Relaxed structures: BaPtSb

In BaPtSb, one Sb atom in 8 was replaced by P, Ga or In. All runs used one cell of 24 atoms, in which the atoms and the lattice relaxed.

BaPtSb (P-6m2), relaxed in r2SCAN (VASP):
{"group": "P-6m2", "cell": {"a": 4.563, "c": 4.964}, "sites": [["Ba", "1e", "2/3", "1/3", 0], ["Pt", "1b", 0, 0, 0.5], ["Sb", "1d", "1/3", "2/3", 0.5]]}

P substituting for Sb in BaPtSb (P-6m2), 1 in 8, relaxed in r2SCAN (VASP):
{"group": "P-6m2", "cell": {"a": 9.026, "c": 9.926}, "sites": [["Ba", "2i", "2/3", "1/3", 0.2533], ["Ba", "6n", 0.1648, 0.3297, 0.2454], ["P", "1a", 0, 0, 0], ["Pt", "1c", "1/3", "2/3", 0], ["Pt", "1d", "1/3", "2/3", 0.5], ["Pt", "3j", 0.2997, 0.1499, 0], ["Pt", "3k", 0.3335, 0.1668, 0.5], ["Sb", "1b", 0, 0, 0.5], ["Sb", "3j", 0.5035, 0.0071, 0], ["Sb", "3k", 0.0014, 0.5007, 0.5]]}

P substituting for Sb in BaPtSb (P-6m2), 1 in 8, relaxed in PBEsol (VASP):
{"group": "P-6m2", "cell": {"a": 8.972, "c": 9.701}, "sites": [["Ba", "2i", "2/3", "1/3", 0.2534], ["Ba", "6n", 0.1647, 0.3295, 0.2443], ["P", "1a", 0, 0, 0], ["Pt", "1c", "1/3", "2/3", 0], ["Pt", "1d", "1/3", "2/3", 0.5], ["Pt", "3j", 0.3001, 0.1501, 0], ["Pt", "3k", 0.3338, 0.1669, 0.5], ["Sb", "1b", 0, 0, 0.5], ["Sb", "3j", 0.5039, 0.0079, 0], ["Sb", "3k", 0.0017, 0.5008, 0.5]]}

Ga substituting for Sb in BaPtSb (P-6m2), 1 in 8, relaxed in r2SCAN (VASP):
{"group": "P-6m2", "cell": {"a": 9.094, "c": 9.875}, "sites": [["Ba", "2i", "2/3", "1/3", 0.2531], ["Ba", "6n", 0.1676, 0.3351, 0.2461], ["Ga", "1a", 0, 0, 0], ["Pt", "1c", "1/3", "2/3", 0], ["Pt", "1d", "1/3", "2/3", 0.5], ["Pt", "3j", 0.3133, 0.1567, 0], ["Pt", "3k", 0.3338, 0.1669, 0.5], ["Sb", "1b", 0, 0, 0.5], ["Sb", "3j", 0.5014, 0.0028, 0], ["Sb", "3k", 0.0011, 0.5006, 0.5]]}

Ga substituting for Sb in BaPtSb (P-6m2), 1 in 8, relaxed in PBEsol (VASP):
{"group": "P-6m2", "cell": {"a": 9.034, "c": 9.661}, "sites": [["Ba", "2i", "2/3", "1/3", 0.2529], ["Ba", "6n", 0.1673, 0.3345, 0.2452], ["Ga", "1a", 0, 0, 0], ["Pt", "1c", "1/3", "2/3", 0], ["Pt", "1d", "1/3", "2/3", 0.5], ["Pt", "3j", 0.3153, 0.1576, 0], ["Pt", "3k", 0.3339, 0.167, 0.5], ["Sb", "1b", 0, 0, 0.5], ["Sb", "3j", 0.5014, 0.0029, 0], ["Sb", "3k", 0.0014, 0.5007, 0.5]]}

In substituting for Sb in BaPtSb (P-6m2), 1 in 8, relaxed in r2SCAN (VASP):
{"group": "P-6m2", "cell": {"a": 9.162, "c": 9.857}, "sites": [["Ba", "2i", "2/3", "1/3", 0.2517], ["Ba", "6n", 0.1693, 0.3386, 0.2501], ["In", "1a", 0, 0, 0], ["Pt", "1c", "1/3", "2/3", 0], ["Pt", "1d", "1/3", "2/3", 0.5], ["Pt", "3j", 0.3353, 0.1676, 0], ["Pt", "3k", 0.3332, 0.1666, 0.5], ["Sb", "1b", 0, 0, 0.5], ["Sb", "3j", 0.0023, 0.5012, 0], ["Sb", "3k", 0.5001, 0.0001, 0.5]]}

In substituting for Sb in BaPtSb (P-6m2), 1 in 8, relaxed in PBEsol (VASP):
{"group": "P-6m2", "cell": {"a": 9.113, "c": 9.595}, "sites": [["Ba", "2i", "2/3", "1/3", 0.2514], ["Ba", "6n", 0.1689, 0.3378, 0.2501], ["In", "1a", 0, 0, 0], ["Pt", "1c", "1/3", "2/3", 0], ["Pt", "1d", "1/3", "2/3", 0.5], ["Pt", "3j", 0.3364, 0.1682, 0], ["Pt", "3k", 0.3338, 0.1669, 0.5], ["Sb", "1b", 0, 0, 0.5], ["Sb", "3j", 0.0027, 0.5013, 0], ["Sb", "3k", 0.0002, 0.5001, 0.5]]}
